Crystal record: Pt2PdAu3 (P-3m1)

Pt2PdAu3 was derived from PtPd2 (P-3m1) by replacing 75% of the Pd by Au in an ordered pattern.

r2SCAN: meta-GGA DFT, gave the structure
HSE12: hybrid DFT, relaxed for itself
PBEsol: plane-wave DFT, relaxed for itself

Computing times, on virtual CPUs of a shared AMD EPYC server
Method | k-points | One run
r2SCAN | 6×6×5 | 64 s on 1 CPU
PBEsol | 6×6×5 | 41 s on 1 CPU
HSE12 | 6×6×5 | 54 s on 8 CPUs
One run is the wall time to compute the 12-atom cell from scratch, at fixed geometry with those k-points, plus any analysis of its bands, orbitals and charges, which differs between methods.

HSE12 tends to make a metal's bands too wide and its moments too large, so a GGA is often nearer to measurement. HSE12 is a refit of the screened hybrid HSE06, with more exact exchange. The density of states is a broadened average over interpolated bands, and can be 20% or more from the value at the Fermi level itself.

The crystal is trigonal (P-3m1). Its primitive cell in fractional coordinates:
a, b, c = 5.649, 5.649, 7.053 Å; α, β, γ = 90°, 90°, 120°
Au 0.1674 0.3326 0.3333
Au 0.1674 0.8348 0.3333
Au 0.6652 0.3326 0.3333
Au 0.3348 0.6674 0.6667
Au 0.8326 0.1652 0.6667
Au 0.8326 0.6674 0.6667
Pd 0.6667 0.8333 0.3289
Pd 0.3333 0.1667 0.6711
Pt 0 0 0
Pt 0 0.5 0
Pt 0.5 0 0
Pt 0.5 0.5 0

Property | Method and value
Formation energy (eV/atom) | r2SCAN gives −0.030, PBEsol gives −0.020
Volume per atom (Å³) | r2SCAN gives 16.24, HSE12 gives 16.17, PBEsol gives 15.85
Bulk modulus (GPa) | PBEsol gives 216
Density of states within 0.4 eV of E_F (states/eV per atom) | r2SCAN gives 0.64, HSE12 gives 0.37, PBEsol gives 0.71
Shear modulus (GPa) | PBEsol gives 48
Debye temperature from elasticity (K) | PBEsol gives 214

It has no band gap in r2SCAN, and the states at the Fermi level are mainly Pt d and Pd d. It has none in HSE12 either.

At 0 K, r2SCAN finds no imaginary vibration at the zone centre.